Orthorhombic Ta4CuIrAl4 from first principles

Ta4CuIrAl4 was built from Ti2CoAl2 (Imm2; itself made from Al by substitution) by replacing 50% of the Co by Cu in an ordered pattern, then replacing Ti by Ta, then replacing Co by Ir.

We optimised the atoms and lattice with plane-wave r2SCAN in our DFT code, keeping the symmetry. For comparison we relaxed it with the hybrid HSE12 (our DFT code) and PBEsol (our DFT code).

Computing times, on virtual CPUs of a shared AMD EPYC server
Method | k-points | One run
r2SCAN (our DFT code) | 7×8×7 | 1.9 min on 1 CPU
PBEsol (our DFT code) | 7×8×7 | 78 s on 1 CPU
mBEEF (VASP) | 7×8×7 | not given
r2SCAN+rVV10 (our DFT code) | 7×8×7 | 2.9 min on 2 CPUs
HSE12 (our DFT code) | 7×8×7 | 72 s on 8 CPUs
One run is the wall time to compute the 10-atom cell from scratch, at fixed geometry with those k-points, plus any analysis of its bands, orbitals and charges, which differs between methods.

HSE12 tends to make a metal's bands too wide and its moments too large, so a GGA is often nearer to measurement. HSE12 is a refit of the screened hybrid HSE06, with more exact exchange. The density of states is a broadened average over interpolated bands, and can be 20% or more from the value at the Fermi level itself.

The crystal is orthorhombic (Amm2). Its primitive cell in extended XYZ format, in Å:
10
Lattice="2.8469 2.8469 0 2.8435 -2.8435 0 -1.4234 -1.4234 -9.6289" pbc="T T T"
Al 1.423 1.423 -9.584
Al 1.422 -1.422 -9.586
Al 0 0 -4.055
Al 2.845 0.002 -4.055
Ta 0 0 -7.552
Ta 2.845 0.002 -7.577
Ta 1.422 -1.422 -2.019
Ta 1.423 1.423 -2.097
Cu 1.422 -1.422 -5.665
Ir 1.423 1.423 -5.583

At 0 K, r2SCAN finds no imaginary vibration at the zone centre, though the machine-learned potential PET-OMat-S finds it unstable, with imaginary vibration in a supercell of 40 atoms (down to 28i cm⁻¹).

Property | Method and value
Formation energy (eV/atom) | r2SCAN gives −0.363, PBEsol gives −0.309
Volume per atom (Å³) | r2SCAN gives 15.59, HSE12 gives 15.57, PBEsol gives 15.42
Bulk modulus (GPa) | PBEsol gives 180
Density of states at E_F (states/eV per atom) | r2SCAN gives 0.48, HSE12 gives 0.35, PBEsol gives 0.50
Shear modulus (GPa) | PBEsol gives 79
Debye temperature from elasticity (K) | PBEsol gives 347

It has no band gap in r2SCAN, and the states at the Fermi level are mainly Ta d. It has none in HSE12 either.